Tetragonal ZrTa2Al4 from first principles

The starting structure is a calculated one from the Alexandria database (agm002367653).

The geometry is from r2SCAN (our DFT code, 500 eV cutoff) under symmetry constraints. Values from the hybrid HSE06 (our DFT code) and PBEsol (our DFT code) follow a separate relaxation.

Computing times, on virtual CPUs of a shared AMD EPYC server
Method | k-points | One run
r2SCAN (our DFT code) | 9×9×9 | 42 s on 1 CPU
PBEsol (our DFT code) | 9×9×9 | 28 s on 1 CPU
r2SCAN+SOC (our DFT code) | 9×9×9 | 73 s on 1 CPU
MS-B86bl (VASP) | 9×9×9 | not given
HSE06 (our DFT code) | 7×7×7 | 30 s on 4 CPUs
One run is the wall time to compute the 7-atom cell from scratch, at fixed geometry with those k-points, plus any analysis of its bands, orbitals and charges, which differs between methods.

The resistivity is only the part that phonons cause in a perfect, ordered crystal, by the Boltzmann equation with harmonic phonons and no thermal expansion. ABINIT's is scaled to our DFT code's PBEsol plasma energy. In tests, half of 74 compounds measured 1.1 to 2 times r2SCAN's value, or 1.2 to 2.1 times PBEsol's, in part from their defects. A quarter measured more, carbides often several times as much, and a few about a third less than was computed. Spin-orbit coupling is left out, and can matter with Ta: in tests with Ta, W, Re, Ir and Pt, leaving it out put the resistivity 4 to 36% low. The mean over directions is the inverse of the mean conductivity, and is near a polycrystal's value. HSE06 tends to make a metal's bands too wide and its moments too large, so a GGA is often nearer to measurement.

The crystal is tetragonal (I4/mmm). Its primitive cell in extended XYZ format, in Å:
7
Lattice="-3.3601 3.3601 2.6995 3.3601 -3.3601 2.6995 3.3601 3.3601 -2.6995" pbc="T T T"
Al 2.049 2.049 0
Al 1.311 1.311 2.699
Al 1.311 -1.311 2.699
Al -1.311 1.311 2.699
Zr 0 0 0
Ta 0 3.36 1.35
Ta 3.36 0 1.35

Property | r2SCAN | HSE06 | PBEsol
Formation energy (eV/atom) | −0.423 | −0.446 | −0.360
Volume per atom (Å³) | 17.42 | 17.40 | 17.21
Resistivity from phonons at 300 K (mean over directions), in μΩ cm | n/a | n/a | 37.9
Bulk modulus (GPa) | n/a | 145 | 143

It has no band gap in r2SCAN, and the states at the Fermi level are mainly Ta d and Zr d. It has none in HSE06 either.

At 0 K, r2SCAN finds no imaginary vibration in a supercell of 56 atoms.